Relaxed structures: Cs2PdI6

In Cs2PdI6, one Pd atom in 4 was replaced by Ir or Pt. All runs used one cell of 36 atoms, in which the atoms and the lattice relaxed.

Cs2PdI6 (Fm-3m), relaxed in PBEsol (VASP):
{"group": "Fm-3m", "cell": {"a": 11.155}, "sites": [["Cs", "8c", 0.25, 0.25, 0.25], ["I", "24e", 0, 0, 0.2411], ["Pd", "4a", 0, 0, 0]]}

Ir substituting for Pd in Cs2PdI6 (Fm-3m), 1 in 4, spin-polarized, relaxed in PBEsol (VASP):
{"group": "Pm-3m", "cell": {"a": 11.19}, "sites": [["Cs", "8g", 0.2502, 0.2502, 0.2502], ["I", "6e", 0, 0, 0.2384], ["I", "6f", 0.2413, 0.5, 0.5], ["I", "12h", 0, 0.2609, 0.5], ["Ir", "1a", 0, 0, 0], ["Pd", "3c", 0, 0.5, 0.5]]}

Pt substituting for Pd in Cs2PdI6 (Fm-3m), 1 in 4, relaxed in PBEsol (VASP):
{"group": "Pm-3m", "cell": {"a": 11.203}, "sites": [["Cs", "8g", 0.2504, 0.2504, 0.2504], ["I", "6e", 0, 0, 0.2389], ["I", "6f", 0.2406, 0.5, 0.5], ["I", "12h", 0, 0.2605, 0.5], ["Pd", "3c", 0, 0.5, 0.5], ["Pt", "1a", 0, 0, 0]]}
